Monoclinic Ba2Sr2AsSbCl2 from first principles

Ba2Sr2AsSbCl2 was modelled from Pb4AsSbBr2 (P2/m) by replacing Pb by Sr, then replacing 50% of the Sr by Ba in an ordered pattern, then replacing Br by Cl.

Method
Structure relaxed by HSE06 in our DFT code. Relaxed separately: r2SCAN (our DFT code) and the machine-learned potential MACE-MPA-0.

Computing times, on virtual CPUs of a shared Intel Xeon server
Method | k-points | One run
HSE06 (our DFT code) | 3×5×3 | 1.8 min on 2 CPUs
r2SCAN (our DFT code) | 3×5×3 | 2.5 min on 1 CPU
TASK (VASP) | 3×5×3 | not given
r2SCAN+D3(BJ)-ATM (our DFT code) | 3×5×3 | 59 s on 1 CPU
DD-RSH-CAM (our DFT code) | 2×3×2 | 1.9 min on 1 CPU
MACE-MPA-0 | n/a | under 1 s on 1 CPU
One run is the wall time to compute the 8-atom cell from scratch, at fixed geometry with those k-points, plus any analysis of its bands, orbitals and charges, which differs between methods. One run of DD-RSH-CAM (our DFT code) leaves out the run for its permittivity.

A machine-learned potential finds that this structure, once disturbed, distorts and gains at least 6 meV per atom. Spin-orbit coupling is left out of the properties listed below, though the crystal holds Sb.

Structure
The crystal is monoclinic (P2/m). Its primitive cell in JSON:
{"lattice_angstrom": [[8.2128, 0.0, 0.0852], [0.0, 4.7609, 0.0], [-2.6672, 0.0, 7.4636]], "species": ["As", "Cl", "Cl", "Sb", "Sr", "Sr", "Ba", "Ba"], "fractional": [[0.5, 0.5, 0.0], [0.0, 0.5, 0.5], [0.5, 0.0, 0.5], [0.0, 0.0, 0.0], [0.275, 0.0, 0.7909], [0.725, 0.0, 0.2091], [0.251, 0.5, 0.2462], [0.749, 0.5, 0.7538]]}

Stability
At 0 K, HSE06 finds it unstable, with imaginary vibration at the zone centre (down to 45i cm⁻¹).

Properties
Band gap (eV): HSE06 gives 1.55, r2SCAN gives 1.17
Formation energy (eV/atom): HSE06 gives −1.780, r2SCAN gives −1.896, MACE-MPA-0 gives −1.654
Volume per atom (Å³): HSE06 gives 36.61, r2SCAN gives 36.29, MACE-MPA-0 gives 37.16
Bulk modulus (GPa): MACE-MPA-0 gives 23

In HSE06 the gap is direct. TASK in the program VASP disagrees on the band gap, giving 2.07 eV. PBEsol in our DFT code disagrees on the band gap, giving 0.74 eV.